Computed properties of Hf2ZrTl6Ga3 (Fmmm)

This crystal was modelled from ZrIn2Ga (I4/mmm) by replacing In by Tl, then replacing 66.7% of the Zr by Hf in an ordered pattern.

We optimised the atoms and lattice with plane-wave PBEsol, keeping the symmetry. For comparison we relaxed it with the machine-learned potential PET-MAD-S 1.6 and r2SCAN.

Computing times, on virtual CPUs of a shared Intel Xeon server
Method | k-points | One run
PBEsol | 6×6×6 | 2.4 min on 1 CPU
r2SCAN | 6×6×6 | 2.8 min on 1 CPU
PET-MAD-S 1.6 | n/a | under 1 s on 1 CPU
One run is the wall time to compute the 12-atom cell from scratch, at fixed geometry with those k-points, plus any analysis of its bands, orbitals and charges, which differs between methods.

The density of states is a broadened average over interpolated bands, and can be 20% or more from the value at the Fermi level itself.

Orthorhombic, Fmmm (No. 69), with a = 5.881 Å, b = 9.820 Å, c = 17.591 Å
Ga 8i (0, 0, 0.1672), 4b (0, 0, 1/2)
Hf 8i (0, 0, 0.3336)
Zr 4a (0, 0, 0)
Tl 16j (1/4, 1/4, 0.0834), 8f (1/4, 1/4, 1/4)

Property | Method and value
Formation energy (eV/atom) | PBEsol gives −0.009, PET-MAD-S 1.6 gives −0.003, r2SCAN gives 0.046
Volume per atom (Å³) | PBEsol gives 21.16, PET-MAD-S 1.6 gives 21.62, r2SCAN gives 21.72
Bulk modulus (GPa) | PBEsol gives 84, PET-MAD-S 1.6 gives 75
Density of states within 0.4 eV of E_F (states/eV per atom) | PBEsol gives 0.39, r2SCAN gives 0.35
Shear modulus (GPa) | PBEsol gives 40, PET-MAD-S 1.6 gives 36
Debye temperature from elasticity (K) | PBEsol gives 217, PET-MAD-S 1.6 gives 205

It has no band gap in PBEsol, and the states at the Fermi level are mainly Hf d, Tl p and Zr d.

At 0 K, PBEsol finds no imaginary vibration at the zone centre, though r2SCAN finds a vibration that is very soft or unstable.